Crystal record: Hf2Ti2TaN5 (R3m)

This crystal was modelled from Hf2Ti2NbN5 (R3m; itself made from TiN by substitution) by replacing Nb by Ta.

VASP relaxed the cell in PBE, with PBE PAW potentials (N, Ti_sv, Hf_pv, Ta_pv), a 520 eV cutoff, Gaussian smearing of 0.1 eV. A copy was also relaxed with the machine-learned potential SevenNet-0.

Computing times, on virtual CPUs of a shared server
Method | k-points | One run
PBE (VASP) | 11×11×11 | 3.3 min on 4 CPUs
TPSS (VASP) | 11×11×11 | 3.9 min on 12 CPUs
SevenNet-0 | n/a | under 1 s on 1 CPU
One run is the wall time to compute the 10-atom cell from scratch, at fixed geometry with those k-points, plus any analysis of its bands, orbitals and charges, which differs between methods.

The density of states is a broadened average over interpolated bands, and can be 20% or more from the value at the Fermi level itself.

Trigonal, R3m (No. 160, hexagonal axes), with a = 3.117 Å, c = 38.094 Å
N 3a (0, 0, 0.2975), 3a (0, 0, 0.8970), 3a (0, 0, 0.5008), 3a (0, 0, 0.1038), 3a (0, 0, 0.7009)
Ti 3a (0, 0, 0.1983), 3a (0, 0, 0.8028)
Ta 3a (0, 0, 0.5971)
Hf 3a (0, 0, 0.9989), 3a (0, 0, 0.4029)

Method | Formation energy (eV/atom) | Volume per atom (Å³) | Bulk modulus (GPa) | Density of states at E_F (states/eV per atom)
PBE | −1.557 | 10.68 | n/a | 0.36
SevenNet-0 | −1.622 | 10.68 | 283 | n/a

It has no band gap in PBE, and the states at the Fermi level are mainly Ti d and Hf d. Local-orbital LDA in the program SIESTA disagrees on the formation energy, giving −2.235 eV/atom.

At 0 K, SevenNet-0 finds it unstable, with imaginary vibration in a supercell of 40 atoms (down to 94i cm⁻¹).